Pd5Pt3Si (Imm2)

This crystal was derived from Pd8Si (I4/mmm) by replacing 37.5% of the Pd by Pt in an ordered pattern.

Structure relaxed by r2SCAN in the program VASP. Relaxed separately: PBEsol (GPAW), the machine-learned potential PET-MAD-S 1.6 and SOGGA (VASP).

Computing times, on virtual CPUs of a shared Intel Xeon server
Method | k-points | One run
r2SCAN (VASP) | 9×9×9 | not given
PBEsol (GPAW) | 9×9×9 | 3.2 min on 8 CPUs
SOGGA (VASP) | 9×9×9 | not given
PET-MAD-S 1.6 | n/a | under 1 s on 1 CPU
One run is the wall time to compute the 9-atom cell from scratch, at fixed geometry with those k-points, plus any analysis of its bands, orbitals and charges, which differs between methods.

A machine-learned potential finds that this structure, once disturbed, distorts and gains at least 20 meV per atom. SOGGA is a GGA for solids, which keeps the gradient expansion to second order. The density of states is a broadened average over interpolated bands, and can be 20% or more from the value at the Fermi level itself.

The crystal is orthorhombic (Imm2). Its primitive cell in POSCAR format:
Pd5Pt3Si
1.0
-4.1268 4.1106 1.9547
4.1268 -4.1106 1.9547
4.1268 4.1106 -1.9547
Si Pt Pd
1 3 5
Direct
0 0.9876 0.9876
0.3378 0.3409 0.6787
0.6622 0.3409 0.0032
0 0.3269 0.3269
0.6632 0.6655 0.3287
0.3368 0.6655 0.0023
0 0.6698 0.6698
0.3285 0.0014 0.33
0.6715 0.0014 0.6729

Property | Method and value
Formation energy (eV/atom) | r2SCAN gives −0.193, PBEsol gives −0.213, PET-MAD-S 1.6 gives −0.213, SOGGA gives −0.241
Volume per atom (Å³) | r2SCAN gives 14.74, PBEsol gives 14.43, PET-MAD-S 1.6 gives 14.75, SOGGA gives 14.21
Bulk modulus (GPa) | PET-MAD-S 1.6 gives 176
Density of states within 0.4 eV of E_F (states/eV per atom) | r2SCAN gives 0.94, PBEsol gives 0.98, SOGGA gives 0.96

It has no band gap in r2SCAN, and the states at the Fermi level are mainly Pd d and Pt d.

At 0 K, PET-MAD-S 1.6 finds it unstable, with imaginary vibration in a supercell of 72 atoms (down to 33i cm⁻¹).